Relaxed structures: SiS2

In SiS2, every Si atom was replaced by Ge or Sn. Each began in the structure of SiS2, and the atoms and the lattice relaxed within its symmetry.

SiS2 (Ibam), relaxed in r2SCAN+D3(BJ) (our DFT code):
{"group": "Ibam", "cell": {"a": 5.499, "b": 9.601, "c": 5.517}, "sites": [["S", "8j", 0.2117, 0.1179, 0.5], ["Si", "4a", 0, 0, 0.25]]}

SiS2 (Ibam), relaxed in LDA (CP2K):
{"group": "Ibam", "cell": {"a": 5.415, "b": 9.099, "c": 5.486}, "sites": [["S", "8j", 0.2174, 0.1223, 0.5], ["Si", "4a", 0, 0, 0.25]]}

GeS2 (Ibam), relaxed in r2SCAN+D3(BJ) (our DFT code):
{"group": "Ibam", "cell": {"a": 5.939, "b": 8.915, "c": 5.855}, "sites": [["Ge", "4a", 0, 0, 0.25], ["S", "8j", 0.2087, 0.1269, 0.5]]}

GeS2 (Ibam), relaxed in rVV10 (our DFT code):
{"group": "Ibam", "cell": {"a": 5.8, "b": 9.006, "c": 5.954}, "sites": [["Ge", "4a", 0, 0, 0.25], ["S", "8j", 0.2182, 0.1279, 0.5]]}

GeS2 (Ibam), relaxed in r2SCAN+rVV10 (our DFT code):
{"group": "Ibam", "cell": {"a": 5.995, "b": 8.79, "c": 5.859}, "sites": [["Ge", "4a", 0, 0, 0.25], ["S", "8j", 0.2077, 0.1283, 0.5]]}

GeS2 (Ibam), relaxed in LDA (CP2K):
{"group": "Ibam", "cell": {"a": 5.739, "b": 8.567, "c": 5.782}, "sites": [["Ge", "4a", 0, 0, 0.25], ["S", "8j", 0.2174, 0.1298, 0.5]]}

SnS2 (Ibam), relaxed in r2SCAN+D3(BJ) (our DFT code):
{"group": "Ibam", "cell": {"a": 6.281, "b": 8.645, "c": 6.446}, "sites": [["S", "8j", 0.2167, 0.1366, 0.5], ["Sn", "4a", 0, 0, 0.25]]}

SnS2 (Ibam), relaxed in rVV10 (our DFT code):
{"group": "Ibam", "cell": {"a": 6.044, "b": 8.849, "c": 6.543}, "sites": [["S", "8j", 0.2306, 0.1357, 0.5], ["Sn", "4a", 0, 0, 0.25]]}

SnS2 (Ibam), relaxed in r2SCAN+rVV10 (our DFT code):
{"group": "Ibam", "cell": {"a": 6.316, "b": 8.545, "c": 6.447}, "sites": [["S", "8j", 0.2163, 0.1379, 0.5], ["Sn", "4a", 0, 0, 0.25]]}

SnS2 (Ibam), relaxed in LDA (CP2K):
{"group": "Ibam", "cell": {"a": 6.0, "b": 8.53, "c": 6.366}, "sites": [["S", "8j", 0.2264, 0.1375, 0.5], ["Sn", "4a", 0, 0, 0.25]]}

GeS2 (Ibam), held on the lattice of SiS2, relaxed in r2SCAN+D3(BJ) (our DFT code):
{"group": "Ibam", "cell": {"a": 5.495, "b": 9.613, "c": 5.517}, "sites": [["Ge", "4a", 0, 0, 0.25], ["S", "8j", 0.2248, 0.1252, 0.5]]}

GeS2 (Ibam), held on the lattice of SiS2, relaxed in rVV10 (our DFT code):
{"group": "Ibam", "cell": {"a": 5.487, "b": 9.524, "c": 5.593}, "sites": [["Ge", "4a", 0, 0, 0.25], ["S", "8j", 0.2305, 0.1285, 0.5]]}

GeS2 (Ibam), held on the lattice of SiS2, relaxed in r2SCAN+rVV10 (our DFT code):
{"group": "Ibam", "cell": {"a": 5.536, "b": 9.545, "c": 5.524}, "sites": [["Ge", "4a", 0, 0, 0.25], ["S", "8j", 0.224, 0.1258, 0.5]]}

GeS2 (Ibam), held on the lattice of SiS2, relaxed in HSE06+D3 (VASP):
{"group": "Ibam", "cell": {"a": 5.563, "b": 10.18, "c": 5.534}, "sites": [["Ge", "4a", 0, 0, 0.25], ["S", "8j", 0.2178, 0.1188, 0.5]]}

GeS2 (Ibam), held on the lattice of SiS2, relaxed in LDA (CP2K):
{"group": "Ibam", "cell": {"a": 5.41, "b": 9.11, "c": 5.486}, "sites": [["Ge", "4a", 0, 0, 0.25], ["S", "8j", 0.2291, 0.1296, 0.5]]}
